Computed properties of Cu4C4N4Se3S (R3m)

Cu4C4N4Se3S was modelled from CuCNS (R3m) by replacing 75% of the S by Se in an ordered pattern.

How was it computed?
The geometry is from HSE06 (our DFT code, 420 eV cutoff) under symmetry constraints. Single-point runs followed with G0W0@PBEsol (VASP). Values from r2SCAN (our DFT code) follow a separate relaxation.

Computing times, on virtual CPUs of a shared AMD EPYC server
Method | k-points | One run
HSE06 (our DFT code) | 4×4×4 | 2.8 min on 4 CPUs
r2SCAN (our DFT code) | 4×4×4 | 66 s on 1 CPU
TPSS (VASP) | 4×4×4 | not given
MVS (VASP) | 4×4×4 | not given
HISS+SOC (our DFT code) | 3×3×3 | 5.8 min on 8 CPUs
G0W0@PBEsol (VASP) | 2×2×2 | not given
evGW@r2SCAN (VASP) | 2×2×2 | not given
One run is the wall time to compute the 16-atom cell from scratch, at fixed geometry with those k-points, plus any analysis of its bands, orbitals and charges, which differs between methods. Semilocal runs correct the energies, forces and stresses of HISS+SOC (our DFT code) for a coarse k-mesh, and a single run's time leaves them out.

The G0W0@PBEsol gap is rough, as its basis and k-mesh aren't fully converged. The formation energy's elemental references include diamond-cubic C and the S8 molecule.

Where are the atoms?
data_Cu4C4N4Se3S
_symmetry_space_group_name_H-M 'R3m'
_symmetry_Int_Tables_number 160
_cell_length_a 8.11
_cell_length_b 8.11
_cell_length_c 16.714
_cell_angle_alpha 90
_cell_angle_beta 90
_cell_angle_gamma 120
loop_
_atom_site_label
_atom_site_fract_x
_atom_site_fract_y
_atom_site_fract_z
C1 0.502 0.0039 0.3163
C2 0 0 0.3118
N1 0.3242 0.1621 0.052
N2 0 0 0.381
Se1 0.5008 0.0015 0.2074
S1 0 0 0.212
Cu1 0.3171 0.1585 0.1674
Cu2 0 0 0.4967

What is known of its stability?
At 0 K, the machine-learned potential PET-OMat-S finds no imaginary vibration at the zone centre. In HSE06 it is unstable against its elements.

What does the calculation predict?
Property | Method and value
Band gap (eV) | HSE06 gives 3.18, G0W0@PBEsol gives 2.84, r2SCAN gives 2.29
Formation energy (eV/atom) | HSE06 gives 0.180, r2SCAN gives 0.197
Volume per atom (Å³) | HSE06 gives 19.83, r2SCAN gives 18.86
Harmonic-mean electron mass (m_e) | HSE06 gives 0.471

In HSE06 the gap is indirect. evGW@r2SCAN tends to overestimate gaps. The self-consistent evGW@r2SCAN in the program VASP gives a band gap of 3.46 eV.